Relaxed structures: HgTe

Biaxial strain was applied to HgTe in the (110) plane. Positive strain is tensile. The atoms and the rest of the lattice relaxed, so that the only stress is the imposed one.

HgTe (F-43m), relaxed in LAK (VASP):
{"group": "F-43m", "cell": {"a": 6.72}, "sites": [["Hg", "4a", 0, 0, 0], ["Te", "4d", 0.25, 0.25, 0.75]]}

HgTe (F-43m), relaxed in r2SCAN-L (VASP):
{"group": "F-43m", "cell": {"a": 6.631}, "sites": [["Hg", "4a", 0, 0, 0], ["Te", "4c", 0.25, 0.25, 0.25]]}

HgTe (F-43m), relaxed in B1WC (VASP):
{"group": "F-43m", "cell": {"a": 6.486}, "sites": [["Hg", "4a", 0, 0, 0], ["Te", "4d", 0.25, 0.25, 0.75]]}

HgTe (F-43m), -1% biaxial strain in the (110) plane, relaxed in r2SCAN (VASP):
{"group": "Imm2", "cell": {"a": 4.606, "b": 4.696, "c": 6.513}, "sites": [["Hg", "2a", 0, 0, 0.9978], ["Te", "2b", 0, 0.5, 0.7522]]}

HgTe (F-43m), -1% biaxial strain in the (110) plane, relaxed in PBEsol (ABINIT):
{"group": "Imm2", "cell": {"a": 4.56, "b": 4.65, "c": 6.449}, "sites": [["Hg", "2a", 0, 0, 0.9978], ["Te", "2b", 0, 0.5, 0.7522]]}

HgTe (F-43m), -1% biaxial strain in the (110) plane, relaxed in LAK (VASP):
{"group": "Imm2", "cell": {"a": 4.705, "b": 4.792, "c": 6.654}, "sites": [["Hg", "2a", 0, 0, 0.9982], ["Te", "2b", 0, 0.5, 0.7518]]}

HgTe (F-43m), -1% biaxial strain in the (110) plane, relaxed in r2SCAN-L (VASP):
{"group": "Imm2", "cell": {"a": 4.642, "b": 4.736, "c": 6.565}, "sites": [["Hg", "2a", 0, 0, 0.0023], ["Te", "2b", 0, 0.5, 0.2477]]}

HgTe (F-43m), -1% biaxial strain in the (110) plane, relaxed in B1WC (VASP):
{"group": "Imm2", "cell": {"a": 4.541, "b": 4.629, "c": 6.422}, "sites": [["Hg", "2a", 0, 0, 0.0023], ["Te", "2b", 0, 0.5, 0.2477]]}

HgTe (F-43m), -1% biaxial strain in the (110) plane, relaxed in LDA (SIESTA):
{"group": "Imm2", "cell": {"a": 4.47, "b": 4.561, "c": 6.322}, "sites": [["Hg", "2a", 0, 0, 0.9976], ["Te", "2b", 0, 0.5, 0.7524]]}

HgTe (F-43m), -2% biaxial strain in the (110) plane, relaxed in r2SCAN (VASP):
{"group": "Imm2", "cell": {"a": 4.559, "b": 4.741, "c": 6.448}, "sites": [["Hg", "2a", 0, 0, 0.9955], ["Te", "2b", 0, 0.5, 0.7545]]}

HgTe (F-43m), -2% biaxial strain in the (110) plane, relaxed in PBEsol (ABINIT):
{"group": "Imm2", "cell": {"a": 4.514, "b": 4.696, "c": 6.384}, "sites": [["Hg", "2a", 0, 0, 0.9955], ["Te", "2b", 0, 0.5, 0.7545]]}

HgTe (F-43m), -2% biaxial strain in the (110) plane, relaxed in LDA (Quantum ESPRESSO):
{"group": "Imm2", "cell": {"a": 4.474, "b": 4.659, "c": 6.327}, "sites": [["Hg", "2a", 0, 0, 0.9952], ["Te", "2b", 0, 0.5, 0.7548]]}

HgTe (F-43m), -2% biaxial strain in the (110) plane, relaxed in LAK (VASP):
{"group": "Imm2", "cell": {"a": 4.658, "b": 4.835, "c": 6.587}, "sites": [["Hg", "2a", 0, 0, 0.9962], ["Te", "2b", 0, 0.5, 0.7538]]}

HgTe (F-43m), -2% biaxial strain in the (110) plane, relaxed in r2SCAN-L (VASP):
{"group": "Imm2", "cell": {"a": 4.595, "b": 4.785, "c": 6.498}, "sites": [["Hg", "2a", 0, 0, 0.0047], ["Te", "2b", 0, 0.5, 0.2453]]}

HgTe (F-43m), -2% biaxial strain in the (110) plane, relaxed in B1WC (VASP):
{"group": "Imm2", "cell": {"a": 4.495, "b": 4.673, "c": 6.358}, "sites": [["Hg", "2a", 0, 0, 0.0047], ["Te", "2b", 0, 0.5, 0.2453]]}

HgTe (F-43m), -3% biaxial strain in the (110) plane, relaxed in r2SCAN (VASP):
{"group": "Imm2", "cell": {"a": 4.513, "b": 4.788, "c": 6.382}, "sites": [["Hg", "2a", 0, 0, 0.993], ["Te", "2b", 0, 0.5, 0.757]]}

HgTe (F-43m), -3% biaxial strain in the (110) plane, relaxed in PBEsol (ABINIT):
{"group": "Imm2", "cell": {"a": 4.468, "b": 4.742, "c": 6.318}, "sites": [["Hg", "2a", 0, 0, 0.993], ["Te", "2b", 0, 0.5, 0.757]]}

HgTe (F-43m), -3% biaxial strain in the (110) plane, relaxed in LDA (Quantum ESPRESSO):
{"group": "Imm2", "cell": {"a": 4.428, "b": 4.707, "c": 6.263}, "sites": [["Hg", "2a", 0, 0, 0.9925], ["Te", "2b", 0, 0.5, 0.7575]]}

HgTe (F-43m), -3% biaxial strain in the (110) plane, relaxed in LAK (VASP):
{"group": "Imm2", "cell": {"a": 4.61, "b": 4.88, "c": 6.52}, "sites": [["Hg", "2a", 0, 0, 0.9939], ["Te", "2b", 0, 0.5, 0.7561]]}

HgTe (F-43m), -3% biaxial strain in the (110) plane, relaxed in r2SCAN-L (VASP):
{"group": "Imm2", "cell": {"a": 4.548, "b": 4.836, "c": 6.432}, "sites": [["Hg", "2a", 0, 0, 0.0074], ["Te", "2b", 0, 0.5, 0.2426]]}

HgTe (F-43m), -3% biaxial strain in the (110) plane, relaxed in B1WC (VASP):
{"group": "Imm2", "cell": {"a": 4.45, "b": 4.719, "c": 6.293}, "sites": [["Hg", "2a", 0, 0, 0.9929], ["Te", "2b", 0, 0.5, 0.7571]]}

HgTe (F-43m), -3% biaxial strain in the (110) plane, other dimensions held, relaxed in r2SCAN (VASP):
{"group": "Imm2", "cell": {"a": 4.513, "b": 4.652, "c": 6.382}, "sites": [["Hg", "2a", 0, 0, 0.9961], ["Te", "2b", 0, 0.5, 0.7539]]}

HgTe (F-43m), -3% biaxial strain in the (110) plane, other dimensions held, relaxed in PBEsol (ABINIT):
{"group": "Imm2", "cell": {"a": 4.468, "b": 4.606, "c": 6.318}, "sites": [["Hg", "2a", 0, 0, 0.9961], ["Te", "2b", 0, 0.5, 0.7539]]}

HgTe (F-43m), -3% biaxial strain in the (110) plane, other dimensions held, relaxed in LDA (Quantum ESPRESSO):
{"group": "Imm2", "cell": {"a": 4.428, "b": 4.565, "c": 6.263}, "sites": [["Hg", "2a", 0, 0, 0.996], ["Te", "2b", 0, 0.5, 0.754]]}

HgTe (F-43m), -3% biaxial strain in the (110) plane, other dimensions held, relaxed in LAK (VASP):
{"group": "Imm2", "cell": {"a": 4.61, "b": 4.753, "c": 6.52}, "sites": [["Hg", "2a", 0, 0, 0.9963], ["Te", "2b", 0, 0.5, 0.7537]]}

HgTe (F-43m), -3% biaxial strain in the (110) plane, other dimensions held, relaxed in r2SCAN-L (VASP):
{"group": "Imm2", "cell": {"a": 4.548, "b": 4.689, "c": 6.432}, "sites": [["Hg", "2a", 0, 0, 0.0039], ["Te", "2b", 0, 0.5, 0.2461]]}

HgTe (F-43m), -3% biaxial strain in the (110) plane, other dimensions held, relaxed in B1WC (VASP):
{"group": "Imm2", "cell": {"a": 4.45, "b": 4.587, "c": 6.293}, "sites": [["Hg", "2a", 0, 0, 0.996], ["Te", "2b", 0, 0.5, 0.754]]}
